Relaxed structures: BaSi2

In BaSi2, one Ba atom in 12 was replaced by Sr, Y or Eu. All runs used one cell of 36 atoms, in which the atoms and the lattice relaxed.

Sr substituting for Ba in BaSi2 (P6/mmm), 1 in 12, relaxed in PBEsol (VASP):
{"group": "R-3m", "cell": {"a": 14.199, "c": 14.948}, "sites": [["Ba", "6c", 0, 0, 0.3326], ["Ba", "9e", 0, 0.5, 0], ["Ba", "18h", 0.0008, 0.5004, 0.3338], ["Si", "18g", 0, 0.1666, 0.5], ["Si", "18g", 0, 0.3335, 0.5], ["Si", "36i", 0.0001, 0.1663, 0.1641], ["Sr", "3a", 0, 0, 0]]}

Y substituting for Ba in BaSi2 (P6/mmm), 1 in 12, relaxed in PBEsol (VASP):
{"group": "R-3m", "cell": {"a": 14.204, "c": 14.758}, "sites": [["Ba", "6c", 0, 0, 0.3295], ["Ba", "9e", 0, 0.5, 0], ["Ba", "18h", 0.0025, 0.5012, 0.3348], ["Si", "18g", 0, 0.1666, 0.5], ["Si", "18g", 0, 0.3338, 0.5], ["Si", "36i", 0.0002, 0.165, 0.159], ["Y", "3a", 0, 0, 0]]}
